Crystal record: Rb2BaMgSb2 (P-4m2)

This crystal was modelled from Rb2CaMgSb2 (P-4m2) by replacing Ca by Ba.

Structure relaxed by r2SCAN in the program VASP. Also run on that structure: the hybrid HSE06 (VASP). Relaxed separately: PBEsol (VASP) and the machine-learned potential PET-OMAD-S.

Computing times, on virtual CPUs of a shared Intel Xeon server
Method | k-points | One run
r2SCAN (VASP) | 5×5×3 | 2.5 min on 1 CPU
PBEsol (VASP) | 5×5×3 | 62 s on 1 CPU
revTPSS (VASP) | 5×5×3 | 3.9 min on 1 CPU
r2SCANh (VASP) | 3×3×2 | 3.8 min on 1 CPU
HSE06 (VASP) | 3×3×2 | 4.5 min on 1 CPU
PET-OMAD-S | n/a | under 1 s on 1 CPU
One run is the wall time to compute the 6-atom cell from scratch, at fixed geometry with those k-points, plus any analysis of its bands, orbitals and charges, which differs between methods.

Spin-orbit coupling is left out of the properties listed below, though the crystal holds Sb.

The crystal is tetragonal (P-4m2). Its primitive cell in POSCAR format:
Rb2BaMgSb2
1.0
5.4142 0 0
0 5.4142 0
0 0 8.7063
Mg Ba Rb Sb
1 1 2 2
Direct
0.5 0.5 0
0 0 0
0 0.5 0.3596
0.5 0 0.6404
0 0.5 0.7895
0.5 0 0.2105

Property | Method and value
Band gap (eV) | r2SCAN gives 0.93, HSE06 gives 1.16, PBEsol gives 0.55
Formation energy (eV/atom) | r2SCAN gives −0.744, PBEsol gives −0.590, PET-OMAD-S gives −0.582
Volume per atom (Å³) | r2SCAN gives 42.54, PBEsol gives 40.79, PET-OMAD-S gives 40.73
Bulk modulus (GPa) | PBEsol gives 18, PET-OMAD-S gives 17
Harmonic-mean electron mass (m_e) | r2SCAN gives 0.170, PBEsol gives 0.143
Harmonic-mean hole mass (m_e) | r2SCAN gives 2.39, PBEsol gives 2.19
Shear modulus (GPa) | PBEsol gives 8, PET-OMAD-S gives 7

In r2SCAN the gap is indirect; the valence edge is mainly Sb p; the conduction edge is mainly Sb s and Mg s. AK13 in the program VASP disagrees on the band gap, giving 1.95 eV.

At 0 K, r2SCAN finds it unstable, with imaginary vibration at the zone centre (down to 26i cm⁻¹), though PBEsol finds no imaginary vibration at the zone centre.